Relaxed structures: HfTi3N4

One point defect at a time was put into HfTi3N4: Ti vacancy; Ti-on-Hf antisite; O interstitial. The perfect cell has 32 atoms. Its lattice was held, and the atoms relaxed.

HfTi3N4 (Pm-3m), relaxed in r2SCAN (VASP):
{"group": "Pm-3m", "cell": {"a": 4.326}, "sites": [["Hf", "1a", 0, 0, 0], ["N", "1b", 0.5, 0.5, 0.5], ["N", "3d", 0, 0, 0.5], ["Ti", "3c", 0, 0.5, 0.5]]}

A neutral Ti vacancy in HfTi3N4 (Pm-3m), 32-atom cell, relaxed in r2SCAN (VASP):
{"group": "I4/mmm", "cell": {"a": 8.653, "c": 8.653}, "sites": [["Hf", "8h", 0.2454, 0.2454, 0], ["N", "4d", 0, 0.5, 0.25], ["N", "4e", 0, 0, 0.2562], ["N", "8f", 0.25, 0.25, 0.25], ["N", "8i", 0, 0.2607, 0], ["N", "8j", 0, 0.2506, 0.5], ["Ti", "2b", 0, 0, 0.5], ["Ti", "4c", 0, 0.5, 0], ["Ti", "16n", 0, 0.2431, 0.2489]]}

A neutral Ti vacancy in HfTi3N4 (Pm-3m), 32-atom cell, relaxed in PBEsol (VASP):
{"group": "I4/mmm", "cell": {"a": 8.593, "c": 8.593}, "sites": [["Hf", "8h", 0.2461, 0.2461, 0], ["N", "4d", 0, 0.5, 0.25], ["N", "4e", 0, 0, 0.2551], ["N", "8f", 0.25, 0.25, 0.25], ["N", "8i", 0, 0.2595, 0], ["N", "8j", 0, 0.2505, 0.5], ["Ti", "2b", 0, 0, 0.5], ["Ti", "4c", 0, 0.5, 0], ["Ti", "16n", 0, 0.2436, 0.2486]]}

A neutral Ti-on-Hf antisite in HfTi3N4 (Pm-3m), 32-atom cell, relaxed in r2SCAN (VASP):
{"group": "Im-3m", "cell": {"a": 8.653}, "sites": [["Hf", "6b", 0, 0, 0.5], ["N", "8c", 0.25, 0.25, 0.25], ["N", "12d", 0, 0.25, 0.5], ["N", "12e", 0, 0, 0.247], ["Ti", "2a", 0, 0, 0], ["Ti", "24h", 0, 0.2468, 0.2468]]}

A neutral Ti-on-Hf antisite in HfTi3N4 (Pm-3m), 32-atom cell, relaxed in PBEsol (VASP):
{"group": "Im-3m", "cell": {"a": 8.593}, "sites": [["Hf", "6b", 0, 0, 0.5], ["N", "8c", 0.25, 0.25, 0.25], ["N", "12d", 0, 0.25, 0.5], ["N", "12e", 0, 0, 0.2461], ["Ti", "2a", 0, 0, 0], ["Ti", "24h", 0, 0.247, 0.247]]}

A neutral O interstitial in HfTi3N4 (Pm-3m), 32-atom cell, relaxed in r2SCAN (VASP):
{"group": "R3m", "cell": {"a": 12.237, "c": 7.494}, "sites": [["Hf", "3a", 0, 0, 0.2606], ["Hf", "9b", 0.1669, 0.3338, 0.5804], ["N", "3a", 0, 0, 0.8202], ["N", "9b", 0.0934, 0.1868, 0.3924], ["N", "9b", 0.168, 0.084, 0.0894], ["N", "9b", 0.1684, 0.3368, 0.082], ["N", "18c", 0.0001, 0.2467, 0.7471], ["O", "3a", 0, 0, 0.5333], ["Ti", "9b", 0.0843, 0.1686, 0.9228], ["Ti", "9b", 0.1769, 0.0884, 0.5808], ["Ti", "18c", 0.0002, 0.2533, 0.2433]]}

A neutral O interstitial in HfTi3N4 (Pm-3m), 32-atom cell, relaxed in PBEsol (VASP):
{"group": "R3m", "cell": {"a": 12.153, "c": 7.442}, "sites": [["Hf", "3a", 0, 0, 0.259], ["Hf", "9b", 0.1669, 0.3338, 0.5808], ["N", "3a", 0, 0, 0.8175], ["N", "9b", 0.093, 0.1859, 0.393], ["N", "9b", 0.1678, 0.0839, 0.0888], ["N", "9b", 0.1683, 0.3367, 0.0823], ["N", "18c", 0.0864, 0.4196, 0.4137], ["O", "3a", 0, 0, 0.5335], ["Ti", "9b", 0.0846, 0.1692, 0.9224], ["Ti", "9b", 0.1769, 0.0885, 0.5815], ["Ti", "18c", 0.0002, 0.2533, 0.2436]]}
